Relaxed structures: BAs

In BAs, every As atom was replaced by P or Sb. Each began in the structure of BAs, and the atoms and the lattice relaxed within its symmetry.

BP (F-43m), held on the lattice of BAs, relaxed in r2SCAN:
{"group": "F-43m", "cell": {"a": 4.784}, "sites": [["B", "4c", 0.25, 0.25, 0.25], ["P", "4a", 0, 0, 0]]}
